Relaxed structures: BeSiN2

In BeSiN2, one Si atom in 8 was replaced by Zn, As or Se. All runs used one cell of 32 atoms, in which the atoms and the lattice relaxed.

BeSiN2 (Pna21), relaxed in HISS:
{"group": "Pna2_1", "cell": {"a": 4.945, "b": 5.709, "c": 4.641}, "sites": [["Be", "4a", 0.0829, 0.1252, 0.9996], ["N", "4a", 0.0788, 0.6217, 0.3735], ["N", "4a", 0.0849, 0.1286, 0.3797], ["Si", "4a", 0.0853, 0.6251, 0.9992]]}

Zn substituting for Si in BeSiN2 (Pna21), 1 in 8, spin-polarized, relaxed in HSE06:
32
Lattice="-5.0319 -0.0116 -4.6784 5.0369 0.0161 -4.6838 -0.0135 -5.7384 -4.6783" pbc="T T T"
N 0.419 -4.998 -12.27
Si -0.462 -3.589 -11.715
N -2.946 -5.065 -9.953
N 2.087 -5.008 -9.96
N -0.54 -3.684 -9.976
Be 0.404 -5.003 -9.354
Be -2.122 -3.616 -9.364
Be 2.949 -3.565 -9.372
Zn 0.527 -2.179 -9.424
N 0.422 -4.992 -7.591
N -2.093 -3.626 -7.593
N 2.923 -3.593 -7.601
N -2.117 -0.69 -7.621
N 0.385 -2.145 -7.4
Si -2.967 -5.028 -7.029
Si 2.069 -5.008 -7.024
Si -0.462 -3.616 -6.999
Be -2.889 -2.158 -7.007
Be 2.114 -2.142 -7.025
Be -0.43 -0.685 -7.009
N -2.735 -2.153 -5.312
N 4.505 -0.573 -5.323
N -0.381 -3.592 -5.248
N 2.077 -2.128 -5.232
N -0.393 -0.708 -5.222
Be 0.429 -5.028 -4.665
Si 0.428 -2.151 -4.674
Si -2.06 -0.728 -4.698
Si 2.903 -0.695 -4.684
N 0.385 -2.173 -2.913
N -2.13 -0.708 -2.942
Be -0.438 -0.716 -2.371

Zn substituting for Si in BeSiN2 (Pna21), 1 in 8, spin-polarized, relaxed in PBEsol:
32
Lattice="-5.0091 -0.005 -4.6975 5.0098 0.0028 -4.6982 -0.0042 -5.7655 -4.6992" pbc="T T T"
N 0.419 -5.037 -12.331
Si -0.444 -3.616 -11.756
N -2.926 -5.075 -9.994
N 2.078 -5.045 -9.995
N -0.502 -3.732 -10.021
Be 0.406 -5.025 -9.388
Be -2.096 -3.623 -9.397
Be 2.917 -3.604 -9.398
Zn 0.454 -2.164 -9.4
N 0.421 -5.022 -7.63
N -2.083 -3.634 -7.628
N 2.911 -3.612 -7.633
N -2.101 -0.699 -7.644
N 0.403 -2.159 -7.447
Si -2.943 -5.05 -7.059
Si 2.07 -5.04 -7.057
Be -2.898 -2.167 -7.053
Si -0.439 -3.613 -7.037
Be 2.087 -2.16 -7.041
Be -0.417 -0.713 -7.037
N -0.394 -3.605 -5.269
N -2.749 -2.173 -5.339
N -0.4 -0.72 -5.254
N 4.518 -0.587 -5.342
N 2.094 -2.15 -5.249
Be 0.413 -5.059 -4.694
Si 0.435 -2.164 -4.7
Si -2.065 -0.725 -4.707
Si 2.923 -0.705 -4.703
N 0.396 -2.179 -2.931
N -2.116 -0.713 -2.948
Be -0.427 -0.711 -2.36

Zn substituting for Si in BeSiN2 (Pna21), 1 in 8, spin-polarized, relaxed in r2SCAN:
32
Lattice="-5.0321 -0.0149 -4.6912 5.0303 0.016 -4.6892 -0.0188 -5.7579 -4.6896" pbc="T T T"
N 0.412 -5.017 -12.297
Si -0.468 -3.608 -11.733
N -2.954 -5.085 -9.979
N 2.08 -5.03 -9.981
N -0.539 -3.709 -10
Be 0.391 -5.02 -9.374
Be -2.121 -3.632 -9.387
Be 2.931 -3.582 -9.384
Zn 0.486 -2.186 -9.433
N 0.415 -5.009 -7.608
N -2.097 -3.639 -7.607
N 2.917 -3.608 -7.615
N -2.121 -0.696 -7.637
N 0.389 -2.156 -7.435
Si -2.968 -5.046 -7.046
Si 2.063 -5.026 -7.039
Si -0.459 -3.619 -7.021
Be -2.906 -2.166 -7.028
Be 2.099 -2.149 -7.039
Be -0.426 -0.698 -7.03
N -0.391 -3.594 -5.265
N -2.755 -2.158 -5.317
N 4.511 -0.578 -5.323
N 2.079 -2.135 -5.237
N -0.4 -0.718 -5.234
Be 0.414 -5.05 -4.683
Si 0.428 -2.159 -4.683
Si -2.066 -0.729 -4.705
Si 2.91 -0.699 -4.691
N 0.382 -2.183 -2.921
N -2.129 -0.71 -2.949
Be -0.435 -0.717 -2.364

Zn substituting for Si in BeSiN2 (Pna21), 1 in 8, spin-polarized, relaxed in HISS:
32
Lattice="-5.0178 -0.0133 -4.6618 5.0211 0.0196 -4.6654 -0.0174 -5.7211 -4.6598" pbc="T T T"
N 0.416 -4.977 -12.22
Si -0.465 -3.578 -11.661
N -2.939 -5.053 -9.918
N 2.079 -4.994 -9.925
N -0.537 -3.659 -9.936
Zn 0.529 -2.19 -9.408
Be 0.387 -4.987 -9.325
Be -2.114 -3.605 -9.33
Be 2.939 -3.549 -9.335
N 0.419 -4.974 -7.56
N -2.087 -3.62 -7.558
N 2.914 -3.585 -7.566
N -2.115 -0.684 -7.596
N 0.379 -2.142 -7.37
Si -2.963 -5.013 -7.002
Si 2.058 -4.99 -6.996
Si -0.466 -3.613 -6.968
Be -2.879 -2.153 -6.978
Be 2.117 -2.134 -6.996
Be -0.433 -0.675 -6.982
N -2.728 -2.14 -5.287
N 4.48 -0.56 -5.306
N -0.378 -3.581 -5.231
N 2.063 -2.116 -5.209
N -0.396 -0.714 -5.201
Si 0.422 -2.147 -4.653
Si -2.054 -0.723 -4.682
Si 2.878 -0.692 -4.663
Be 0.434 -5.002 -4.641
N 0.377 -2.171 -2.904
N -2.126 -0.701 -2.935
Be -0.437 -0.716 -2.375

As substituting for Si in BeSiN2 (Pna21), 1 in 8, spin-polarized, relaxed in PBEsol:
32
Lattice="-5.0015 0.0405 -4.6981 5.0414 0.0016 -4.7402 0.0424 -5.7325 -4.6935" pbc="T T T"
N 0.479 -4.977 -12.353
Si -0.367 -3.538 -11.802
N -2.852 -5.016 -10.01
N 2.136 -4.999 -10.031
N -0.36 -3.54 -10.024
Be 0.48 -4.974 -9.411
Be -2.042 -3.558 -9.409
Be 3.016 -3.594 -9.44
As 0.544 -2.019 -9.398
N -2.035 -3.608 -7.651
N -2.072 -0.651 -7.683
N 0.475 -4.981 -7.639
N 2.97 -3.585 -7.644
N 0.406 -2.151 -7.463
Si -2.908 -5.007 -7.058
Si 2.126 -5.015 -7.072
Be -2.84 -2.133 -7.11
Si -0.408 -3.604 -7.011
Be 2.124 -2.147 -7.034
Be -0.402 -0.679 -7.023
N -2.692 -2.173 -5.402
N 4.515 -0.608 -5.408
N -0.355 -3.591 -5.252
N 2.116 -2.139 -5.267
N -0.378 -0.681 -5.255
Be 0.447 -5.008 -4.697
Si 0.454 -2.136 -4.713
Si -2.037 -0.695 -4.725
Si 2.92 -0.682 -4.742
N -2.134 -0.708 -2.966
N 0.424 -2.154 -2.943
Be -0.435 -0.695 -2.397

As substituting for Si in BeSiN2 (Pna21), 1 in 8, spin-polarized, relaxed in r2SCAN:
32
Lattice="-5.0021 0.0487 -4.6947 5.0446 -0.0006 -4.7396 0.0497 -5.7277 -4.6878" pbc="T T T"
N 0.491 -4.958 -12.336
Si -0.354 -3.523 -11.786
N -2.836 -5.013 -10.008
N 2.146 -5.002 -10.029
N -0.335 -3.504 -10.011
Be 0.49 -4.965 -9.404
Be 3.026 -3.594 -9.44
Be -2.036 -3.546 -9.401
As 0.554 -1.988 -9.385
N -2.076 -0.641 -7.684
N 0.49 -4.972 -7.626
N -2.023 -3.608 -7.64
N 2.988 -3.589 -7.629
N 0.404 -2.154 -7.482
Si -2.902 -5 -7.052
Si 2.138 -5.012 -7.065
Be -2.834 -2.129 -7.101
Si -0.399 -3.602 -7.011
Be 2.129 -2.145 -7.033
Be -0.4 -0.675 -7.022
N -2.688 -2.177 -5.393
N 4.5 -0.616 -5.402
N -0.344 -3.581 -5.26
N 2.107 -2.134 -5.261
N -0.384 -0.684 -5.249
Be 0.448 -5.003 -4.696
Si 0.453 -2.133 -4.706
Si -2.042 -0.696 -4.722
Si 2.914 -0.685 -4.74
N -2.137 -0.698 -2.968
N 0.423 -2.155 -2.944
Be -0.436 -0.693 -2.393

Se substituting for Si in BeSiN2 (Pna21), 1 in 8, relaxed in HSE06:
32
Lattice="-4.9736 -0.0114 -4.7552 4.983 -0.0067 -4.7653 0.002 -5.7544 -4.7715" pbc="T T T"
N 0.441 -5.061 -12.511
Si -0.4 -3.59 -12.087
N -0.378 -3.628 -10.298
N 2.086 -5.082 -10.156
N -2.898 -5.046 -10.149
Se 0.425 -2.206 -9.563
Be 0.415 -5.042 -9.527
Be 2.897 -3.659 -9.515
Be -2.064 -3.622 -9.518
N -2.055 -0.682 -7.758
N 0.432 -4.977 -7.742
N -2.029 -3.647 -7.728
N 2.884 -3.6 -7.749
Be -2.904 -2.163 -7.285
Si -2.912 -5.055 -7.158
Si 2.071 -5.021 -7.163
Si -0.432 -3.631 -7.015
N 0.415 -2.164 -6.965
Be 2.1 -2.169 -7.028
Be -0.414 -0.705 -7.016
N -2.873 -2.135 -5.472
N 4.561 -0.719 -5.47
N -0.477 -3.711 -5.255
N 2.194 -2.162 -5.256
N -0.469 -0.64 -5.256
Si 0.424 -2.169 -5.054
Be 0.422 -5.044 -4.753
Si 2.925 -0.712 -4.75
Si -2.081 -0.689 -4.747
N 0.409 -2.164 -3.123
N -2.135 -0.729 -3.002
Be -0.402 -0.739 -2.529

Se substituting for Si in BeSiN2 (Pna21), 1 in 8, relaxed in PBEsol:
32
Lattice="-4.9859 -0.0117 -4.7619 4.9963 -0.0072 -4.7731 0.0026 -5.7682 -4.7791" pbc="T T T"
N 0.439 -5.079 -12.534
Si -0.401 -3.6 -12.103
N -0.39 -3.651 -10.307
N -2.907 -5.056 -10.161
N 2.088 -5.088 -10.168
Se 0.428 -2.213 -9.556
Be 0.418 -5.053 -9.541
Be 2.902 -3.663 -9.531
Be -2.064 -3.633 -9.533
N 0.431 -4.996 -7.758
N 2.887 -3.604 -7.765
N -2.058 -0.688 -7.765
N -2.038 -3.653 -7.745
Be -2.91 -2.169 -7.29
Si -2.92 -5.067 -7.169
Si 2.076 -5.033 -7.173
Si -0.435 -3.642 -7.03
N 0.419 -2.167 -6.993
Be 2.111 -2.175 -7.044
Be -0.417 -0.702 -7.032
N -2.863 -2.148 -5.485
N 4.573 -0.706 -5.483
N -0.478 -3.72 -5.262
N 2.202 -2.17 -5.271
N -0.465 -0.64 -5.271
Si 0.428 -2.174 -5.054
Be 0.424 -5.059 -4.761
Si -2.084 -0.692 -4.754
Si 2.934 -0.712 -4.759
N 0.413 -2.166 -3.124
N -2.135 -0.735 -3.001
Be -0.402 -0.74 -2.527

Se substituting for Si in BeSiN2 (Pna21), 1 in 8, relaxed in r2SCAN:
32
Lattice="-4.9833 -0.0107 -4.7687 4.9943 -0.0057 -4.7805 0.0026 -5.7687 -4.7848" pbc="T T T"
N 0.445 -5.069 -12.546
Si -0.398 -3.598 -12.117
N -0.382 -3.642 -10.327
N -2.9 -5.06 -10.18
N 2.092 -5.095 -10.188
Be 0.419 -5.055 -9.554
Se 0.429 -2.209 -9.588
Be 2.908 -3.668 -9.543
Be -2.069 -3.629 -9.544
N 0.437 -4.988 -7.762
N 2.893 -3.61 -7.771
N -2.061 -0.681 -7.783
N -2.032 -3.657 -7.749
Be -2.909 -2.167 -7.305
Si -2.916 -5.067 -7.178
Si 2.078 -5.033 -7.183
Be 2.103 -2.173 -7.052
Si -0.431 -3.64 -7.037
N 0.415 -2.17 -6.992
Be -0.413 -0.706 -7.039
N -2.866 -2.139 -5.489
N 4.565 -0.711 -5.487
N -0.475 -3.719 -5.274
N 2.196 -2.165 -5.272
N -0.469 -0.643 -5.271
Si 0.424 -2.174 -5.069
Be 0.423 -5.054 -4.766
Si -2.083 -0.688 -4.76
Si 2.929 -0.714 -4.764
N 0.408 -2.171 -3.129
N -2.14 -0.728 -3.013
Be -0.402 -0.74 -2.535

Se substituting for Si in BeSiN2 (Pna21), 1 in 8, relaxed in HISS:
32
Lattice="-4.9544 -0.0117 -4.7385 4.9634 -0.0069 -4.7482 0.0018 -5.7331 -4.7548" pbc="T T T"
N 0.441 -5.038 -12.464
Si -0.398 -3.577 -12.045
N -0.37 -3.604 -10.266
N 2.081 -5.068 -10.123
N -2.885 -5.032 -10.116
Be 0.412 -5.025 -9.495
Be -2.058 -3.609 -9.484
Be 2.887 -3.648 -9.481
Se 0.422 -2.198 -9.54
N 0.433 -4.954 -7.71
N -2.018 -3.637 -7.696
N 2.875 -3.592 -7.719
N -2.049 -0.676 -7.734
Be -2.892 -2.154 -7.262
Si -2.9 -5.036 -7.133
Si 2.063 -5.003 -7.138
Si -0.429 -3.617 -6.989
Be 2.089 -2.161 -7.002
Be -0.41 -0.704 -6.989
N 0.412 -2.159 -6.93
N -2.873 -2.121 -5.448
N 4.543 -0.728 -5.445
N -0.475 -3.696 -5.239
N 2.184 -2.151 -5.232
N -0.471 -0.641 -5.233
Si 0.422 -2.161 -5.041
Be 0.42 -5.024 -4.737
Si -2.075 -0.687 -4.73
Si 2.914 -0.711 -4.733
N 0.405 -2.159 -3.115
N -2.129 -0.722 -2.995
Be -0.4 -0.736 -2.524
